Magnetic moments of Ba2NiAlF9 (P21)

The starting structure is that of Ba2CuAlF9 (P21), with Cu replaced by Ni.

Method
VASP relaxed the atoms and the lattice in PBE+U, with PBE PAW potentials (F, Al, Ni_pv, Ba_sv_GW), a 520 eV cutoff, Gaussian smearing of 0.05 eV, U = 6.2 eV on Ni d and 4×3×3 k-points along the computed cell's own vectors. r2SCAN was run once at that geometry, with no U, from the same starting spins. The spins are collinear and spin–orbit coupling is left out, so no moment has an orbital part. An atom's moment is the part within a sphere round it, so the atoms' moments needn't add up to the cell's. In a test, such moments on V to Ni lay typically 0.2 to 0.4 μB from measured ordered moments. In a test, a search of spin orders like the one below ended with antiparallel spins for three in four known antiferromagnets, and with parallel ones for seven in eight ferromagnets.

Computing times, on virtual CPUs of a shared server
Method | k-points | Work | Runs | Total CPU time
PBE+U (VASP) | 4×3×3 | 1 cell of 26 atoms, relaxed | 3 | 2.7 h
r2SCAN (VASP) | 4×3×3 | 1 cell of 26 atoms, fixed geometry | 1 | 92 min
A total includes any relaxation, mostly from another method's geometry, and further runs for band edges, spin states, other properties or references, whose cells and meshes can differ.

The PBE+U formation energy is against the pure elements, each relaxed by the same method but with no U on Ni. It includes the fitted corrections of Wang et al. (2021) that the Materials Project uses: −0.462 eV for each F and −2.541 eV for each Ni. In a test on known compounds, such values lay typically 0.05 eV per atom from measured enthalpies, and over 0.18 in one case of ten. It doesn't show whether the crystal is stable against other compounds.

Structure
The crystal is monoclinic (P21). Its 26-atom cell in extended XYZ format, in Å:
26
Lattice="5.6438 0 -0.0077 0 7.4186 0 -0.1669 0 8.9873" pbc="T T T"
F -0.009 6.282 1.534
F 5.486 2.572 7.446
F 5.455 1.486 2.938
F 0.022 5.195 6.042
F 2.788 6.165 1.494
F 2.689 2.455 7.485
F 2.83 1.444 2.946
F 2.647 5.153 6.034
F 1.186 3.853 0.698
F 4.291 0.144 8.281
F 4.131 2.51 4.891
F 1.346 6.219 4.089
F 5.415 4.041 3.245
F 0.062 0.332 5.735
F 4.085 2.935 1.246
F 1.391 6.644 7.734
F 2.814 4.002 3.265
F 2.663 0.293 5.714
Al 4.126 2.706 2.998
Al 1.351 6.415 5.982
Ni 1.345 5.04 2.216
Ni 4.132 1.331 6.764
Ba 4.175 4.912 8.471
Ba 1.302 1.202 0.509
Ba 1.309 2.846 5.308
Ba 4.168 6.556 3.672

Spin moments in μB, in the same order of atoms:
PBE+U: 0.03 0.03 0.00 0.00 0.03 0.03 0.00 0.00 0.03 0.03 0.01 0.01 0.02 0.02 0.00 0.00 0.02 0.02 0.00 0.00 1.83 1.83 0.00 0.00 0.00 0.00
r2SCAN: 0.05 0.05 0.00 0.00 0.05 0.05 0.00 0.00 0.05 0.05 0.02 0.02 0.02 0.02 0.00 0.00 0.02 0.02 0.00 0.00 1.75 1.75 0.00 0.00 0.00 0.00

Results
Net spin moment of the 26-atom cell: PBE+U gives 4.00 μB, r2SCAN gives 4.01 μB
Formation energy: PBE+U gives −3.706 eV/atom
Volume: PBE+U gives 14.47 Å³ per atom

In PBE+U the state given has parallel spins, and a gap at the computed k-points. Its spins started with sizes of 3 μB on Ni. The crystal was first relaxed from a start with parallel spins, and one other pattern of signs was then tried at that geometry. The first state is the one given. The other had antiparallel spins that cancel, and lay within 1 meV per atom of Ni of it, above or below. So small a difference leaves the true order open. The relaxation kept the symmetry of the atoms and their starting spins. Any distortions of under 0.02 Å were then averaged out.